Relaxed structures: Ti3Ga

Films of Ti3Ga with (100) faces were cut to different thicknesses. Each has the bulk's composition, and bare surfaces. Indices refer to the conventional cell of the ordered crystal (Pmmn). On the hexagonal axes of the simpler crystal in which Ti and Ga aren't told apart, (100) is of the type {0001}. The in-plane lattice was held at the bulk's, and all atoms relaxed.

Ti3Ga (Pmmn), relaxed in r2SCAN+rVV10:
{"group": "Pmmn", "origin": 2, "cell": {"a": 4.614, "b": 5.46, "c": 5.111}, "sites": [["Ga", "2b", 0.25, 0.75, 0.1638], ["Ti", "2a", 0.25, 0.25, 0.1337], ["Ti", "4e", 0.25, 0.003, 0.6483]]}

The (100) surface of Ti3Ga (Pmmn), 4.6 Å film, relaxed in r2SCAN:
8
Lattice="5.4753 0 0 0 5.1256 0 0 0 15.2966" pbc="T T F"
Ga 2.738 4.276 6.451
Ti 1.318 1.781 6.573
Ti 4.157 1.781 6.573
Ti 0 4.386 6.629
Ti 2.738 0.74 8.668
Ti 1.419 3.345 8.724
Ti 4.056 3.345 8.724
Ga 0 0.85 8.845

The (100) surface of Ti3Ga (Pmmn), 4.6 Å film, relaxed in PBEsol:
8
Lattice="5.4245 0 0 0 5.0785 0 0 0 15.2966" pbc="T T F"
Ga 2.712 4.224 6.436
Ti 1.312 1.751 6.594
Ti 4.112 1.751 6.594
Ti 0 4.34 6.682
Ti 2.712 0.739 8.615
Ti 1.4 3.328 8.702
Ti 4.025 3.328 8.702
Ga 0 0.854 8.861

The (100) surface of Ti3Ga (Pmmn), 4.6 Å film, relaxed in r2SCAN+rVV10:
8
Lattice="5.4592 0 0 0 5.1123 0 0 0 15.2966" pbc="T T F"
Ga 2.73 4.266 6.454
Ti 1.316 1.776 6.572
Ti 4.143 1.776 6.572
Ti 0 4.375 6.623
Ti 2.73 0.738 8.674
Ti 1.413 3.337 8.725
Ti 4.046 3.337 8.725
Ga 0 0.846 8.842

The (100) surface of Ti3Ga (Pmmn), 6.9 Å film, relaxed in r2SCAN:
12
Lattice="5.4753 0 0 0 5.1256 0 0 0 17.5933" pbc="T T F"
Ti 1.291 1.802 6.54
Ti 4.184 1.802 6.54
Ga 2.738 4.297 6.51
Ti 0 4.42 6.499
Ti 2.738 0.749 8.797
Ga 0 0.819 8.797
Ti 1.353 3.301 8.797
Ti 4.123 3.301 8.797
Ti 1.291 1.802 11.053
Ti 4.184 1.802 11.053
Ga 2.738 4.297 11.084
Ti 0 4.42 11.094

The (100) surface of Ti3Ga (Pmmn), 6.9 Å film, relaxed in PBEsol:
12
Lattice="5.4245 0 0 0 5.0785 0 0 0 17.5933" pbc="T T F"
Ga 2.712 4.258 6.518
Ti 0 4.384 6.531
Ti 1.287 1.775 6.566
Ti 4.137 1.775 6.566
Ga 0 0.814 8.797
Ti 2.712 0.752 8.797
Ti 1.332 3.28 8.797
Ti 4.093 3.28 8.797
Ti 1.287 1.775 11.027
Ti 4.137 1.775 11.027
Ga 2.712 4.258 11.075
Ti 0 4.384 11.062

The (100) surface of Ti3Ga (Pmmn), 6.9 Å film, relaxed in r2SCAN+rVV10:
12
Lattice="5.4592 0 0 0 5.1123 0 0 0 17.5933" pbc="T T F"
Ti 1.29 1.797 6.542
Ti 4.17 1.797 6.542
Ga 2.73 4.286 6.514
Ti 0 4.409 6.499
Ti 2.73 0.745 8.797
Ga 0 0.816 8.797
Ti 1.349 3.295 8.797
Ti 4.111 3.295 8.797
Ti 1.29 1.797 11.051
Ti 4.17 1.797 11.051
Ga 2.73 4.286 11.079
Ti 0 4.409 11.094

The (100) surface of Ti3Ga (Pmmn), 9.2 Å film, relaxed in r2SCAN+rVV10:
16
Lattice="5.4592 0 0 0 5.1123 0 0 0 19.8899" pbc="T T F"
Ti 1.29 1.762 6.548
Ti 4.17 1.762 6.548
Ga 2.73 4.241 6.484
Ti 0 4.379 6.551
Ti 2.73 0.682 8.726
Ga 0 0.815 8.827
Ti 1.366 3.291 8.773
Ti 4.093 3.291 8.773
Ti 1.364 1.821 11.117
Ti 4.096 1.821 11.117
Ga 2.73 4.297 11.063
Ti 0 4.43 11.164
Ti 2.73 0.734 13.339
Ti 1.44 3.35 13.342
Ti 4.019 3.35 13.342
Ga 0 0.871 13.406
